SrRh2AsB (I4mm)

SrRh2AsB was modelled from BaRh2AsP (I4mm; itself made from BaRh2As2 by substitution) by replacing Ba by Sr, then replacing P by B.

How was it computed?
We optimised the atoms and lattice with plane-wave PBEsol in VASP, keeping the symmetry. For comparison we relaxed it with the machine-learned potential PET-OMat-S.

Computing times, on virtual CPUs of a shared server
Method | k-points | One run
PBEsol (VASP) | 10×10×10 | 83 s on 1 CPU
r2SCAN (VASP) | 10×10×10 | 4.7 min on 1 CPU
PET-OMat-S | n/a | under 1 s on 1 CPU
One run is the wall time to compute the 5-atom cell from scratch, at fixed geometry with those k-points, plus any analysis of its bands, orbitals and charges, which differs between methods.

The density of states is a broadened average over interpolated bands, and can be 20% or more from the value at the Fermi level itself.

Where are the atoms?
The crystal is tetragonal (I4mm). Its primitive cell in extended XYZ format, in Å:
5
Lattice="0 -3.9296 0 3.9296 0 0 -1.9648 1.9648 5.5715" pbc="T T T"
B 1.965 -1.965 1.822
As 0 0 4.058
Rh 0 -1.965 2.624
Rh 1.965 0 2.624
Sr 0 0 0.015

What is known of its stability?
At 0 K, local-orbital PBE in the program CP2K finds no imaginary vibration at the zone centre.

What does the calculation predict?
Property | PBEsol | PET-OMat-S
Formation energy (eV/atom) | −0.667 | −0.647
Volume per atom (Å³) | 17.21 | 18.01
Bulk modulus (GPa) | n/a | 80
Density of states at E_F (states/eV per atom) | 0.32 | n/a
Shear modulus (GPa) | n/a | 47
Debye temperature from elasticity (K) | n/a | 328
Highest phonon at Γ (cm⁻¹) | n/a | 441

It has no band gap in PBEsol, and the states at the Fermi level are mainly Rh d.